Relaxed structures: Mo2SeTe3

In Mo2SeTe3, every Mo atom was replaced by Zr, Sn or W. Each began in the structure of Mo2SeTe3, and the atoms and the lattice relaxed within its symmetry.

Zr2SeTe3 (P3m1), relaxed in rVV10:
{"group": "P3m1", "cell": {"a": 3.912, "c": 27.446}, "sites": [["Se", "1b", "1/3", "2/3", 0.6853], ["Se", "1c", "2/3", "1/3", 0.4428], ["Te", "1b", "1/3", "2/3", 0.0576], ["Te", "1b", "1/3", "2/3", 0.1948], ["Te", "1b", "1/3", "2/3", 0.5575], ["Te", "1c", "2/3", "1/3", 0.3151], ["Te", "1c", "2/3", "1/3", 0.7999], ["Te", "1c", "2/3", "1/3", 0.9372], ["Zr", "1b", "1/3", "2/3", 0.3864], ["Zr", "1b", "1/3", "2/3", 0.8685], ["Zr", "1c", "2/3", "1/3", 0.1262], ["Zr", "1c", "2/3", "1/3", 0.6287]]}

Sn2SeTe3 (P3m1), unstable to distortion according to a learned potential, relaxed in rVV10:
{"group": "P3m1", "cell": {"a": 4.192, "c": 24.785}, "sites": [["Se", "1b", "1/3", "2/3", 0.6963], ["Se", "1c", "2/3", "1/3", 0.4531], ["Sn", "1b", "1/3", "2/3", 0.3848], ["Sn", "1b", "1/3", "2/3", 0.8682], ["Sn", "1c", "2/3", "1/3", 0.1264], ["Sn", "1c", "2/3", "1/3", 0.6263], ["Te", "1b", "1/3", "2/3", 0.0473], ["Te", "1b", "1/3", "2/3", 0.2061], ["Te", "1b", "1/3", "2/3", 0.548], ["Te", "1c", "2/3", "1/3", 0.3027], ["Te", "1c", "2/3", "1/3", 0.7917], ["Te", "1c", "2/3", "1/3", 0.949]]}

W2SeTe3 (P3m1), relaxed in rVV10:
{"group": "P3m1", "cell": {"a": 3.533, "c": 27.987}, "sites": [["Se", "1b", "1/3", "2/3", 0.6847], ["Se", "1c", "2/3", "1/3", 0.4419], ["Te", "1b", "1/3", "2/3", 0.0597], ["Te", "1b", "1/3", "2/3", 0.1924], ["Te", "1b", "1/3", "2/3", 0.5602], ["Te", "1c", "2/3", "1/3", 0.3173], ["Te", "1c", "2/3", "1/3", 0.8027], ["Te", "1c", "2/3", "1/3", 0.9353], ["W", "1b", "1/3", "2/3", 0.384], ["W", "1b", "1/3", "2/3", 0.869], ["W", "1c", "2/3", "1/3", 0.1261], ["W", "1c", "2/3", "1/3", 0.6269]]}

Zr2SeTe3 (P3m1), held on the lattice of Mo2SeTe3, relaxed in rVV10 (doubtful):
{"group": "P3m1", "cell": {"a": 3.537, "c": 27.89}, "sites": [["Se", "1b", "1/3", "2/3", 0.6892], ["Se", "1c", "2/3", "1/3", 0.4471], ["Te", "1b", "1/3", "2/3", 0.0526], ["Te", "1b", "1/3", "2/3", 0.1999], ["Te", "1b", "1/3", "2/3", 0.5532], ["Te", "1c", "2/3", "1/3", 0.3113], ["Te", "1c", "2/3", "1/3", 0.7946], ["Te", "1c", "2/3", "1/3", 0.9421], ["Zr", "1b", "1/3", "2/3", 0.3866], ["Zr", "1b", "1/3", "2/3", 0.8684], ["Zr", "1c", "2/3", "1/3", 0.1263], ["Zr", "1c", "2/3", "1/3", 0.6286]]}
